Relaxed structures: GaAlP2

Biaxial strain was applied to GaAlP2 in the (001) plane. Positive strain is tensile. The atoms and the rest of the lattice relaxed, so that the only stress is the imposed one.

GaAlP2 (P-4m2), +0.5% biaxial strain in the (001) plane, relaxed in PBE (VASP):
{"group": "P-4m2", "cell": {"a": 3.916, "c": 10.942}, "sites": [["Al", "2g", 0, 0.5, 0.1249], ["Ga", "2g", 0, 0.5, 0.6251], ["P", "1a", 0, 0, 0], ["P", "1d", 0, 0, 0.5], ["P", "2f", 0.5, 0.5, 0.2493]]}

GaAlP2 (P-4m2), +1% biaxial strain in the (001) plane, relaxed in PBE (VASP):
{"group": "P-4m2", "cell": {"a": 3.935, "c": 10.892}, "sites": [["Al", "2g", 0, 0.5, 0.1248], ["Ga", "2g", 0, 0.5, 0.6251], ["P", "1a", 0, 0, 0], ["P", "1d", 0, 0, 0.5], ["P", "2f", 0.5, 0.5, 0.2492]]}

GaAlP2 (P-4m2), +1.5% biaxial strain in the (001) plane, relaxed in PBE (VASP):
{"group": "P-4m2", "cell": {"a": 3.955, "c": 10.842}, "sites": [["Al", "2g", 0, 0.5, 0.1248], ["Ga", "2g", 0, 0.5, 0.6252], ["P", "1a", 0, 0, 0], ["P", "1d", 0, 0, 0.5], ["P", "2f", 0.5, 0.5, 0.249]]}

GaAlP2 (P-4m2), +1.5% biaxial strain in the (001) plane, other dimensions held, relaxed in PBE (VASP):
{"group": "P-4m2", "cell": {"a": 3.955, "c": 10.993}, "sites": [["Al", "2g", 0, 0.5, 0.1248], ["Ga", "2g", 0, 0.5, 0.6251], ["P", "1a", 0, 0, 0], ["P", "1d", 0, 0, 0.5], ["P", "2f", 0.5, 0.5, 0.2491]]}
